Crystal record: Ba2SrMgSe4 (P2/m)

This crystal was derived from Ba2SrCaS4 (P2/m) by replacing Ca by Mg, then replacing S by Se.

How was it computed?
Structure relaxed by HSE06 in the program VASP. Also run on that structure: GLLB-SC (GPAW). Relaxed separately: r2SCAN (VASP) and the machine-learned potential MACE-MPA-0.

Computing times, on virtual CPUs of a shared Intel Xeon server
Method | k-points | One run
HSE06 (VASP) | 2×4×2 | not given
r2SCAN (VASP) | 4×6×4 | not given
GLLB-SC (GPAW) | 4×6×4 | 3.7 min on 2 CPUs
HSE12 (VASP) | 2×4×2 | not given
MACE-MPA-0 | n/a | under 1 s on 1 CPU
One run is the wall time to compute the 8-atom cell from scratch, at fixed geometry with those k-points, plus any analysis of its bands, orbitals and charges, which differs between methods. Semilocal runs correct the energies, forces and stresses of HSE06 (VASP) for a coarse k-mesh, and a single run's time leaves them out.

The HSE06 k-mesh is coarse, which can put its gap about 0.05 eV off.

Where are the atoms?
The crystal is monoclinic, P2/m (No. 10), with a = 7.671 Å, b = 4.432 Å, c = 7.682 Å, β = 109.5°. Its sites are Se 2m (0.256, 0, 0.726), 2n (0.274, 1/2, 0.283); Mg 1g (1/2, 0, 1/2); Sr 1f (0, 1/2, 1/2); Ba 1a (0, 0, 0), 1e (1/2, 1/2, 0). Ba has 6 Se at 3.20 to 3.32 Å; Sr has 6 Se at 3.08 to 3.09 Å; Mg has 6 Se at 2.95 to 2.96 Å.

What does the calculation predict?
Property | HSE06 | r2SCAN | MACE-MPA-0 | GLLB-SC
Band gap (eV) | 2.72 | 2.27 | n/a | 3.75
Formation energy (eV/atom) | −1.965 | −2.048 | −1.768 | n/a
Volume per atom (Å³) | 30.78 | 30.98 | 31.41 | n/a
Bulk modulus (GPa) | n/a | n/a | 42 | n/a
Harmonic-mean electron mass (m_e) | 0.419 | 0.436 | n/a | 0.445
Harmonic-mean hole mass (m_e) | 0.46 | 0.48 | n/a | 0.55

In HSE06 the gap is indirect; the valence edge is mainly Se p; the conduction edge is mainly Ba d and Sr d.

What is known of its stability?
At 0 K, MACE-MPA-0 finds no imaginary vibration in a supercell of 16 atoms.